Relaxed structures: SnO2

In SnO2, one O atom in 16 was replaced by Si or Ge. All runs used one cell of 24 atoms, in which the atoms and the lattice relaxed.

SnO2 (P42/mnm), relaxed in SCAN+rVV10 (VASP):
{"group": "P4_2/mnm", "cell": {"a": 4.75, "c": 3.203}, "sites": [["O", "4g", 0.1942, 0.1942, 0.5], ["Sn", "2a", 0, 0, 0]]}

Si substituting for O in SnO2 (P42/mnm), 1 in 16, relaxed in HSE06 (VASP):
24
Lattice="-4.9605 4.6211 0 5.0811 4.7325 0 -0.0603 -4.6768 -6.5467" pbc="T T T"
O 0.869 -1.012 -4.979
O -0.649 1.037 -4.922
Sn -2.455 2.268 -4.855
O 4.039 1.09 -4.847
Sn 2.45 2.393 -4.818
O 0.87 3.649 -4.757
Sn 0.015 0.001 -3.314
O 1.625 1.331 -3.323
O -1.598 3.317 -3.281
O 3.423 3.373 -3.271
O -3.396 1.275 -3.23
Sn 0.075 4.678 -3.239
O -4.15 3.593 -1.795
O -0.982 1.034 -1.706
Sn -2.571 2.337 -1.735
Sn 2.566 2.324 -1.698
O 0.93 3.664 -1.574
O -0.588 5.714 -1.631
O 3.352 3.407 -0.003
O -1.92 3.782 -0.003
Sn 0.292 4.802 -0.003
Sn 4.756 4.755 -0.003
Si -2.931 5.19 -0.003
O 1.836 6.172 -0.003

Si substituting for O in SnO2 (P42/mnm), 1 in 16, relaxed in LAK (VASP):
24
Lattice="-4.9821 4.6341 0 5.1152 4.7589 0 -0.0666 -4.6965 -6.5901" pbc="T T T"
O 0.874 -1.015 -5.01
O -0.646 1.047 -4.951
O 4.066 1.099 -4.883
Sn -2.456 2.28 -4.881
Sn 2.463 2.404 -4.852
O 0.86 3.65 -4.786
Sn 0.017 0.005 -3.335
O -3.404 1.273 -3.251
O 1.645 1.336 -3.345
O -1.607 3.336 -3.294
O 3.441 3.399 -3.302
Sn 0.084 4.701 -3.261
O -4.189 3.588 -1.81
O -0.983 1.037 -1.714
Sn -2.586 2.341 -1.745
Sn 2.592 2.342 -1.715
O 0.941 3.681 -1.586
O -0.579 5.744 -1.645
O 3.371 3.428 -0.003
O -1.927 3.799 -0.003
Sn 0.3 4.818 -0.003
Sn 4.793 4.763 -0.003
Si -2.939 5.22 -0.003
O 1.847 6.199 -0.003

Si substituting for O in SnO2 (P42/mnm), 1 in 16, relaxed in SCAN+rVV10 (VASP):
24
Lattice="-4.9493 4.6044 0 5.0647 4.7102 0 -0.0577 -4.6573 -6.5643" pbc="T T T"
O 0.848 -1.027 -4.983
O -0.631 1.063 -4.936
O 4.046 1.095 -4.855
Sn -2.451 2.255 -4.869
Sn 2.445 2.377 -4.833
O 0.857 3.626 -4.785
Sn 0.009 0.003 -3.32
O 1.632 1.308 -3.331
O -1.605 3.322 -3.29
O 3.402 3.375 -3.281
Sn 0.066 4.66 -3.25
O -3.375 1.255 -3.239
O -4.15 3.573 -1.785
O -0.961 1.042 -1.715
Sn -2.562 2.324 -1.737
Sn 2.556 2.308 -1.701
O 0.906 3.631 -1.587
O -0.574 5.72 -1.634
O 3.304 3.414 -0.003
O -1.896 3.767 -0.003
Sn 4.742 4.729 -0.003
Sn 0.282 4.764 -0.003
Si -2.925 5.168 -0.003
O 1.839 6.129 -0.003

Ge substituting for O in SnO2 (P42/mnm), 1 in 16, relaxed in HSE06 (VASP):
24
Lattice="-4.9491 4.6264 0 5.1052 4.7709 0 -0.078 -4.6986 -6.5448" pbc="T T T"
O 3.268 -1.283 -6.53
O -1.94 -0.983 -6.53
Sn 4.672 0.048 -6.53
Sn 0.193 0.111 -6.53
Ge -3.047 0.605 -6.53
O 1.741 1.492 -6.53
O 0.869 -0.996 -4.948
O -0.672 1.043 -4.895
O 4.038 1.098 -4.837
Sn -2.435 2.31 -4.788
Sn 2.457 2.426 -4.833
O 0.842 3.653 -4.744
Sn 0.019 0.024 -3.29
O 1.634 1.362 -3.318
O 3.434 3.417 -3.287
O -3.393 1.289 -3.197
O -1.593 3.345 -3.228
Sn 0.097 4.722 -3.226
O -4.186 3.581 -1.772
O -0.989 1.026 -1.679
Sn -2.57 2.354 -1.682
Sn 2.592 2.382 -1.727
O 0.947 3.703 -1.568
O -0.594 5.741 -1.62

Ge substituting for O in SnO2 (P42/mnm), 1 in 16, relaxed in PBEsol (VASP):
24
Lattice="-4.9587 4.649 0 5.1059 4.7845 0 -0.0736 -4.7168 -6.5974" pbc="T T T"
O 3.229 -1.288 -6.583
O -1.911 -0.998 -6.583
Sn 4.658 0.042 -6.583
Sn 0.191 0.1 -6.583
Ge -3.044 0.582 -6.583
O 1.755 1.484 -6.583
O 0.859 -1.009 -4.98
O -0.673 1.063 -4.939
O 4.05 1.098 -4.869
Sn 2.462 2.429 -4.873
Sn -2.441 2.323 -4.826
O 0.849 3.689 -4.811
Sn 0.014 0.021 -3.317
O 1.635 1.366 -3.339
O -1.597 3.368 -3.254
O 3.435 3.436 -3.314
Sn 0.087 4.737 -3.251
O -3.397 1.298 -3.228
O -4.183 3.621 -1.757
O -0.982 1.03 -1.698
Sn -2.571 2.362 -1.695
Sn 2.592 2.391 -1.742
O 0.932 3.708 -1.588
O -0.599 5.78 -1.629

Ge substituting for O in SnO2 (P42/mnm), 1 in 16, relaxed in r2SCAN (VASP):
24
Lattice="-4.953 4.6262 0 5.1102 4.7719 0 -0.0786 -4.6991 -6.5735" pbc="T T T"
O 3.245 -1.272 -6.559
O -1.925 -0.983 -6.559
Sn 4.683 0.037 -6.559
Sn 0.184 0.102 -6.559
Ge -3.052 0.615 -6.559
O 1.747 1.481 -6.559
O 0.86 -1.004 -4.963
O -0.665 1.062 -4.915
O 4.051 1.101 -4.858
Sn 2.462 2.424 -4.859
Sn -2.433 2.311 -4.806
O 0.829 3.641 -4.775
Sn 0.016 0.024 -3.302
O 1.646 1.352 -3.331
O 3.433 3.432 -3.308
O -3.386 1.279 -3.213
O -1.599 3.359 -3.236
Sn 0.095 4.724 -3.242
O -4.202 3.568 -1.769
O -0.98 1.029 -1.686
Sn -2.569 2.351 -1.685
Sn 2.598 2.384 -1.737
O 0.939 3.695 -1.581
O -0.586 5.761 -1.629

Ge substituting for O in SnO2 (P42/mnm), 1 in 16, relaxed in LAK (VASP):
24
Lattice="-4.9722 4.6489 0 5.134 4.7994 0 -0.0809 -4.7241 -6.5898" pbc="T T T"
O 3.278 -1.291 -6.575
O -1.939 -1.006 -6.575
Sn 4.689 0.036 -6.575
Sn 0.192 0.105 -6.575
Ge -3.076 0.626 -6.575
O 1.743 1.498 -6.575
O 0.878 -0.996 -4.978
O -0.676 1.048 -4.927
O 4.057 1.1 -4.869
Sn 2.471 2.439 -4.872
Sn -2.438 2.328 -4.81
O 0.842 3.672 -4.775
Sn 0.021 0.026 -3.313
O 1.647 1.373 -3.344
O 3.455 3.442 -3.319
O -3.406 1.298 -3.216
O -1.598 3.367 -3.242
Sn 0.102 4.751 -3.247
O -4.211 3.596 -1.785
O -0.996 1.025 -1.691
Sn -2.582 2.364 -1.688
Sn 2.615 2.403 -1.75
O 0.959 3.728 -1.582
O -0.595 5.772 -1.633

Ge substituting for O in SnO2 (P42/mnm), 1 in 16, relaxed in SCAN+rVV10 (VASP):
24
Lattice="-4.9353 4.6022 0 5.0886 4.7435 0 -0.0766 -4.6729 -6.5639" pbc="T T T"
O 3.222 -1.254 -6.549
O -1.909 -0.982 -6.549
Sn 4.671 0.037 -6.549
Sn 0.178 0.092 -6.549
Ge -3.037 0.624 -6.549
O 1.738 1.464 -6.549
O 0.852 -1.006 -4.952
O -0.655 1.066 -4.908
Sn 2.45 2.403 -4.854
O 4.039 1.097 -4.849
Sn -2.416 2.304 -4.798
O 0.819 3.616 -4.774
Sn 0.012 0.021 -3.296
O 1.642 1.34 -3.323
O 3.415 3.421 -3.308
O -3.37 1.269 -3.212
O -1.597 3.35 -3.226
Sn 0.088 4.694 -3.238
O -4.193 3.545 -1.76
O -0.973 1.026 -1.685
Sn -2.562 2.333 -1.68
Sn 2.596 2.375 -1.736
O 0.928 3.667 -1.582
O -0.579 5.738 -1.626
